Relaxed structures: Au4In2Sb

Films of Au4In2Sb with (10-11) faces were cut to different thicknesses. Each has the bulk's composition, and bare surfaces. Indices refer to the conventional cell of the ordered crystal (R-3m). The in-plane lattice was held at the bulk's, and all atoms relaxed.

Au4In2Sb (R-3m), relaxed in r2SCAN:
{"group": "R-3m", "cell": {"a": 3.775, "c": 37.838}, "sites": [["Au", "6c", 0, 0, 0.1432], ["Au", "6c", 0, 0, 0.3817], ["In", "6c", 0, 0, 0.2365], ["Sb", "3a", 0, 0, 0]]}

The (10-11) surface of Au4In2Sb (R-3m), 6.2 Å film, relaxed in r2SCAN:
14
Lattice="12.7955 -0.1495 0 -0.5134 3.7408 0 0 0 18.5114" pbc="T T F"
In 3.92 0.538 6.647
Au 9.7 3.237 7.12
Au 7.88 1.081 7.201
Au 5.589 2.673 7.355
Sb 11.786 1.618 7.871
Au 1.669 0.229 8.344
In 3.425 2.376 9.22
In 7.891 2.989 9.291
Au 10.161 1.395 10.168
Sb 0.044 0.006 10.641
Au 5.728 2.692 11.156
Au 3.951 0.542 11.31
Au 1.617 2.128 11.391
In 7.91 1.086 11.865

The (10-11) surface of Au4In2Sb (R-3m), 6.2 Å film, relaxed in PBEsol:
14
Lattice="13.3759 0.0162 0 -0.4902 3.5718 0 0 0 18.5114" pbc="T T F"
In 4.217 0.579 6.61
Au 8.334 1.144 7.249
Au 10.248 3.226 7.4
Au 5.966 2.638 7.535
Sb 12.531 1.72 7.985
Au 1.865 0.256 8.312
In 3.664 2.322 9.153
In 8.235 2.95 9.358
Au 10.524 1.444 10.2
Sb 12.744 3.568 10.526
Au 5.932 2.634 10.977
Au 1.65 2.046 11.112
Au 4.054 0.556 11.262
In 8.172 1.122 11.902

The (10-11) surface of Au4In2Sb (R-3m), 9.4 Å film, relaxed in r2SCAN:
21
Lattice="12.7955 -0.1495 0 -0.5134 3.7408 0 0 0 21.6355" pbc="T T F"
In 3.662 0.503 6.807
Au 9.333 3.186 7.169
Au 7.533 1.034 7.393
Sb 11.55 1.585 7.551
Au 5.248 2.626 7.773
Au 1.174 0.161 8.275
In 2.709 2.277 9.406
In 7.739 2.968 9.482
Au 5.169 0.709 9.935
Au 10.138 1.391 9.933
Sb 11.81 3.526 10.818
Au 1.199 2.07 11.703
Au 6.168 2.752 11.701
In 3.598 0.494 12.154
In 8.629 1.184 12.23
Au 10.163 3.3 13.36
Au 6.09 0.836 13.863
Sb -0.213 1.876 14.084
Au 3.804 2.428 14.242
Au 2.004 0.275 14.467
In 7.676 2.959 14.828

The (10-11) surface of Au4In2Sb (R-3m), 9.4 Å film, relaxed in PBEsol:
21
Lattice="13.3759 0.0162 0 -0.4902 3.5718 0 0 0 21.6355" pbc="T T F"
In 3.934 0.54 7.012
Au 9.901 3.178 7.319
Au 8.031 1.102 7.355
Sb 12.212 1.676 7.635
Au 5.717 2.604 7.81
Au 1.279 0.176 8.375
In 2.883 2.215 9.517
In 8.098 2.931 9.491
Au 5.399 0.741 9.938
Au 10.62 1.457 9.89
Sb 12.391 3.52 10.818
Au 1.277 1.995 11.745
Au 6.497 2.711 11.698
In 3.798 0.521 12.144
In 9.014 1.237 12.118
Au 10.617 3.277 13.26
Au 6.18 0.848 13.825
Sb 13.06 1.792 14
Au 1.995 0.274 14.317
Au 3.865 2.35 14.281
In 7.962 2.912 14.623

The (10-11) surface of Au4In2Sb (R-3m), 12.5 Å film, relaxed in r2SCAN:
28
Lattice="12.7955 -0.1495 0 -0.5134 3.7408 0 0 0 24.7596" pbc="T T F"
Sb -0.217 1.876 6.27
In 3.849 0.528 7.225
Au 10.764 3.383 7.352
Au 6.587 0.904 7.638
Au 1.322 0.181 8.139
In 7.872 2.986 8.823
Au 4.834 2.569 9.033
Au 10.099 1.386 9.185
In 2.24 2.213 9.88
Sb 11.633 3.502 10.32
Au 4.501 0.618 11.102
Au 6.493 2.797 11.382
In 8.822 1.211 11.678
Au 0.499 1.974 11.975
Au 10.345 3.325 12.785
In 2.536 0.348 13.081
Au 4.352 2.503 13.377
Au 6.857 0.941 13.658
Sb 12.007 1.648 14.44
In 8.604 3.086 14.879
Au 1.259 0.173 15.575
Au 6.011 2.731 15.726
In 2.973 2.314 15.937
Au 10.036 1.377 16.621
Au 4.77 0.655 17.122
Au 0.081 1.917 17.408
In 7.509 1.031 17.535
Sb 11.062 3.424 18.489

The (10-11) surface of Au4In2Sb (R-3m), 12.5 Å film, relaxed in PBEsol:
28
Lattice="13.3759 0.0162 0 -0.4902 3.5718 0 0 0 24.7596" pbc="T T F"
Sb 0.025 1.823 6.376
In 4.01 0.55 7.401
Au 11.517 3.4 7.456
Au 6.817 0.936 7.723
Au 1.477 0.203 8.293
In 8.267 2.954 8.821
Au 5.088 2.518 9.15
Au 10.556 1.449 9.159
In 2.457 2.157 10.071
Sb 12.244 3.5 10.316
Au 4.753 0.652 11.207
Au 6.828 2.757 11.355
In 9.242 1.268 11.627
Au 0.53 1.892 12.024
Au 10.874 3.312 12.736
In 2.652 0.364 13.133
Au 4.576 2.448 13.404
Au 7.141 0.98 13.552
Sb 12.536 1.72 14.443
In 8.947 3.047 14.688
Au 1.338 0.184 15.601
Au 6.316 2.686 15.61
In 3.137 2.25 15.938
Au 10.417 1.43 16.467
Au 5.077 0.697 17.036
Au -0.113 1.804 17.303
In 7.884 1.082 17.359
Sb 11.379 3.381 18.384

The (10-11) surface of Au4In2Sb (R-3m), 15.6 Å film, relaxed in r2SCAN:
35
Lattice="12.7955 -0.1495 0 -0.5134 3.7408 0 0 0 27.8837" pbc="T T F"
In 3.817 0.524 6.767
Au 9.199 3.168 6.945
Au 7.48 1.027 7.26
Sb 11.35 1.558 7.339
Au 1.338 0.184 7.927
Au 5.274 2.629 7.851
In 2.669 2.272 9.412
In 7.739 2.968 9.398
Au 10.17 1.396 9.856
Au 4.915 0.675 10.099
Sb 12.103 3.567 10.224
Au 1.004 2.043 11.738
Au 6.09 2.741 11.66
In 8.483 1.164 12.112
Au 10.266 3.314 12.306
In 3.249 0.446 12.352
Sb 11.83 1.624 13.942
Au 4.278 2.493 13.889
Au 6.587 0.904 13.995
In 7.616 2.951 15.532
Au 0.6 0.082 15.578
In 2.382 2.233 15.772
Au 9.861 1.353 16.145
Au 4.775 0.655 16.224
Sb 11.044 3.421 17.66
Au 5.95 2.722 17.785
Au 0.695 2.001 18.028
In 3.126 0.429 18.486
In 8.196 1.125 18.471
Au 5.591 0.767 20.033
Au 9.527 3.213 19.957
Sb 12.311 1.69 20.545
Au 3.386 2.37 20.624
Au 1.666 0.229 20.938
In 7.048 2.873 21.116

The (10-11) surface of Au4In2Sb (R-3m), 15.6 Å film, relaxed in PBEsol:
35
Lattice="13.3759 0.0162 0 -0.4902 3.5718 0 0 0 27.8837" pbc="T T F"
In 3.957 0.543 7.05
Au 9.712 3.152 7.233
Au 7.892 1.083 7.401
Sb 11.971 1.643 7.534
Au 5.634 2.593 7.984
Au 1.384 0.19 8.112
In 2.77 2.2 9.611
In 8.089 2.93 9.559
Au 10.634 1.459 9.967
Au 5.135 0.705 10.117
Sb 12.693 3.562 10.397
Au 6.343 2.69 11.697
Au 1.091 1.969 11.916
In 8.863 1.216 12.245
Au 10.704 3.289 12.316
In 3.437 0.472 12.379
Sb 12.389 1.7 13.942
Au 4.545 2.443 13.909
Au 6.857 0.941 13.975
In 7.965 2.913 15.504
Au 0.698 0.096 15.568
In 2.539 2.168 15.638
Au 10.311 1.415 15.967
Au 5.059 0.694 16.186
Sb 11.594 3.411 17.487
Au 6.267 2.68 17.767
Au 0.768 1.925 17.917
In 3.313 0.455 18.324
In 8.632 1.185 18.273
Au 10.018 3.194 19.771
Au 5.768 0.792 19.9
Sb 12.807 1.758 20.35
Au 3.51 2.301 20.483
Au 1.69 0.232 20.651
In 7.445 2.841 20.834
